Relaxed structures: RuCo3Ni3

In RuCo3Ni3, a fraction x of the Ru atoms was replaced by Fe. Every composition used one cell of 14 atoms with 2 of these sites, and the atoms and the lattice relaxed.

RuCo3Ni3 (I4mm), spin-polarized, relaxed in r2SCAN:
{"group": "I4mm", "cell": {"a": 2.502, "c": 24.889}, "sites": [["Co", "2a", 0, 0, 0.0004], ["Co", "2a", 0, 0, 0.1407], ["Co", "2a", 0, 0, 0.7088], ["Ni", "2a", 0, 0, 0.4317], ["Ni", "2a", 0, 0, 0.5706], ["Ni", "2a", 0, 0, 0.8615], ["Ru", "2a", 0, 0, 0.2862]]}

RuCo3Ni3 (I4mm), spin-polarized, relaxed in PBEsol:
{"group": "I4mm", "cell": {"a": 2.496, "c": 24.411}, "sites": [["Co", "2a", 0, 0, 0.0004], ["Co", "2a", 0, 0, 0.1412], ["Co", "2a", 0, 0, 0.7097], ["Ni", "2a", 0, 0, 0.4322], ["Ni", "2a", 0, 0, 0.5708], ["Ni", "2a", 0, 0, 0.8605], ["Ru", "2a", 0, 0, 0.2851]]}

FeRuCo6Ni6 (Amm2), spin-polarized, relaxed in PBEsol:
{"group": "Amm2", "cell": {"a": 3.479, "b": 3.483, "c": 24.584}, "sites": [["Co", "2a", 0, 0, 0.289], ["Co", "2a", 0, 0, 0.8578], ["Co", "2a", 0, 0, 0.9998], ["Co", "2b", 0.5, 0, 0.3576], ["Co", "2b", 0.5, 0, 0.4998], ["Co", "2b", 0.5, 0, 0.789], ["Fe", "2b", 0.5, 0, 0.2148], ["Ni", "2a", 0, 0, 0.1409], ["Ni", "2a", 0, 0, 0.4289], ["Ni", "2a", 0, 0, 0.5689], ["Ni", "2b", 0.5, 0, 0.069], ["Ni", "2b", 0.5, 0, 0.641], ["Ni", "2b", 0.5, 0, 0.929], ["Ru", "2a", 0, 0, 0.7145]]}

FeCo3Ni3 (I4mm), spin-polarized, relaxed in r2SCAN:
{"group": "I4mm", "cell": {"a": 2.469, "c": 24.805}, "sites": [["Co", "2a", 0, 0, 0.1424], ["Co", "2a", 0, 0, 0.7114], ["Co", "2a", 0, 0, 0.9997], ["Fe", "2a", 0, 0, 0.2866], ["Ni", "2a", 0, 0, 0.4296], ["Ni", "2a", 0, 0, 0.5711], ["Ni", "2a", 0, 0, 0.8591]]}
